Computed properties of Na2UBr6 (Fm-3m)

This crystal was derived from Rb2UBr6 (I4/mmm) by replacing Rb by Na.

How was it computed?
The geometry is from PBEsol (our DFT code, 420 eV cutoff) under symmetry constraints. Values from the machine-learned potential PET-OMat-S follow a separate relaxation.

Computing times, on virtual CPUs of a shared Intel Xeon server
Method | k-points | One run
PBEsol (our DFT code) | 6×6×6 | 97 s on 1 CPU
r2SCAN (our DFT code) | 6×6×6 | 95 s on 2 CPUs
TM (VASP) | 6×6×6 | not given
HSE06 (our DFT code) | 6×6×6 | 2.5 min on 16 CPUs
PET-OMat-S | n/a | under 1 s on 1 CPU
One run is the wall time to compute the 9-atom cell from scratch, at fixed geometry with those k-points, plus any analysis of its bands, orbitals and charges, which differs between methods.

A machine-learned potential finds that this structure, once disturbed, distorts and gains at least 129 meV per atom. PBEsol often misses the gap of magnetic compounds like this one. The formation energy's elemental references include the Br2 molecule. In compounds of U, Np and Pu the orbital moment opposes the spin and is usually the larger, so a spin moment doesn't compare with a measured moment. A false metallic state tends to favour parallel spins. Real UO2, for one, is an antiferromagnet, and NpO2 and PuO2 have no ordered moment. Spin-orbit coupling is strong in a 5f shell, and a method leaves it out unless its name or settings say otherwise. PBEsol: Without a Hubbard U, the 5f levels lie too near the Fermi level, and PBEsol's volumes for magnetic 5f compounds are typically 4 to 5% below the measured ones. The spins were started parallel, and another order may lie lower.

What does the calculation predict?
Property | PBEsol | PET-OMat-S
Formation energy (eV/atom) | −1.391 | −1.472
Spin moment per atom (μB) | 0.22 | n/a
Volume per atom (Å³) | 33.22 | 36.38

What is known of its stability?
At 0 K, PET-OMat-S finds it unstable, with imaginary vibration at the zone centre (down to 79i cm⁻¹).

Where are the atoms?
data_Na2UBr6
_symmetry_space_group_name_H-M 'Fm-3m'
_symmetry_Int_Tables_number 225
_cell_length_a 10.615
_cell_length_b 10.615
_cell_length_c 10.615
_cell_angle_alpha 90
_cell_angle_beta 90
_cell_angle_gamma 90
loop_
_atom_site_label
_atom_site_fract_x
_atom_site_fract_y
_atom_site_fract_z
Br1 0 0 0.2575
Na1 0.25 0.25 0.25
U1 0 0 0